Relaxed structures: Pd16TaIn15

A second Ta atom was put on In sites at different distances from the first, in Ta-doped PdIn. All runs used one cell of 32 atoms, in which the atoms and the lattice relaxed.

Pd16TaIn15 (Fm-3m), relaxed in r2SCAN:
{"group": "Fm-3m", "cell": {"a": 13.068}, "sites": [["In", "4a", 0, 0, 0], ["In", "8c", 0.25, 0.25, 0.25], ["In", "24d", 0, 0.25, 0.25], ["In", "24e", 0, 0, 0.2488], ["Pd", "32f", 0.1202, 0.1202, 0.3798], ["Pd", "32f", 0.1254, 0.1254, 0.1254], ["Ta", "4b", 0, 0, 0.5]]}

Pd16TaIn15 (Fm-3m), relaxed in PBEsol:
{"group": "Fm-3m", "cell": {"a": 12.988}, "sites": [["In", "4a", 0, 0, 0], ["In", "8c", 0.25, 0.25, 0.25], ["In", "24d", 0, 0.25, 0.25], ["In", "24e", 0, 0, 0.2489], ["Pd", "32f", 0.1205, 0.1205, 0.3795], ["Pd", "32f", 0.1253, 0.1253, 0.1253], ["Ta", "4b", 0, 0, 0.5]]}

Pd8TaIn7 (I4mm), close pair, relaxed in r2SCAN:
{"group": "I4mm", "cell": {"a": 9.288, "c": 12.946}, "sites": [["In", "2a", 0, 0, 0.1237], ["In", "2a", 0, 0, 0.8763], ["In", "4b", 0, 0.5, 0.1258], ["In", "4b", 0, 0.5, 0.3742], ["In", "8c", 0.2488, 0.2488, 0.1247], ["In", "8c", 0.2488, 0.2488, 0.8753], ["Pd", "8d", 0, 0.2334, 0.5], ["Pd", "8d", 0, 0.2408, 0.2562], ["Pd", "8d", 0, 0.2408, 0.7437], ["Pd", "8d", 0, 0.2505, 0], ["Ta", "2a", 0, 0, 0.3738], ["Ta", "2a", 0, 0, 0.6262]]}

Pd8TaIn7 (I4mm), close pair, relaxed in PBEsol:
{"group": "I4mm", "cell": {"a": 9.239, "c": 12.835}, "sites": [["In", "2a", 0, 0, 0.1243], ["In", "2a", 0, 0, 0.8758], ["In", "4b", 0, 0.5, 0.1257], ["In", "4b", 0, 0.5, 0.3744], ["In", "8c", 0.2488, 0.2488, 0.8754], ["In", "8c", 0.2488, 0.2488, 0.1246], ["Pd", "8d", 0, 0.2346, 0.4999], ["Pd", "8d", 0, 0.2414, 0.7439], ["Pd", "8d", 0, 0.2416, 0.2562], ["Pd", "8d", 0, 0.2498, 0.0001], ["Ta", "2a", 0, 0, 0.3738], ["Ta", "2a", 0, 0, 0.6261]]}

Pd8TaIn7 (Cmmm), middle pair, relaxed in r2SCAN:
{"group": "Cmmm", "cell": {"a": 9.391, "b": 12.663, "c": 4.68}, "sites": [["In", "2a", 0, 0, 0], ["In", "4f", 0.25, 0.25, 0.5], ["In", "4h", 0.2448, 0, 0.5], ["In", "4i", 0, 0.2532, 0], ["Pd", "4j", 0, 0.1311, 0.5], ["Pd", "4j", 0, 0.3867, 0.5], ["Pd", "8p", 0.2438, 0.3791, 0], ["Ta", "2b", 0, 0.5, 0]]}

Pd8TaIn7 (Cmmm), middle pair, relaxed in PBEsol:
{"group": "Cmmm", "cell": {"a": 9.352, "b": 12.526, "c": 4.663}, "sites": [["In", "2a", 0, 0, 0], ["In", "4f", 0.25, 0.25, 0.5], ["In", "4h", 0.2447, 0, 0.5], ["In", "4i", 0, 0.2537, 0], ["Pd", "4j", 0, 0.1316, 0.5], ["Pd", "4j", 0, 0.3863, 0.5], ["Pd", "8p", 0.245, 0.3789, 0], ["Ta", "2b", 0, 0.5, 0]]}

Pd8TaIn7 (Fd-3m), far pair, relaxed in r2SCAN:
{"group": "Fd-3m", "origin": 2, "cell": {"a": 13.057}, "sites": [["In", "8a", 0.125, 0.125, 0.125], ["In", "48f", 0.1239, 0.375, 0.375], ["Pd", "16c", 0, 0, 0], ["Pd", "16d", 0, 0, 0.5], ["Pd", "32e", 0.0058, 0.0058, 0.7442], ["Ta", "8b", 0.125, 0.125, 0.625]]}

Pd8TaIn7 (started in Fd-3m), far pair, relaxed in PBEsol:
{"group": "F-43m", "cell": {"a": 12.976}, "sites": [["In", "4b", 0, 0, 0.5], ["In", "4c", 0.25, 0.25, 0.25], ["In", "24f", 0, 0, 0.251], ["In", "24g", 0.0011, 0.25, 0.25], ["Pd", "16e", 0.1196, 0.1196, 0.1196], ["Pd", "16e", 0.125, 0.125, 0.375], ["Pd", "16e", 0.1251, 0.1251, 0.8749], ["Pd", "16e", 0.1304, 0.1304, 0.6304], ["Ta", "4a", 0, 0, 0], ["Ta", "4d", 0.25, 0.25, 0.75]]}
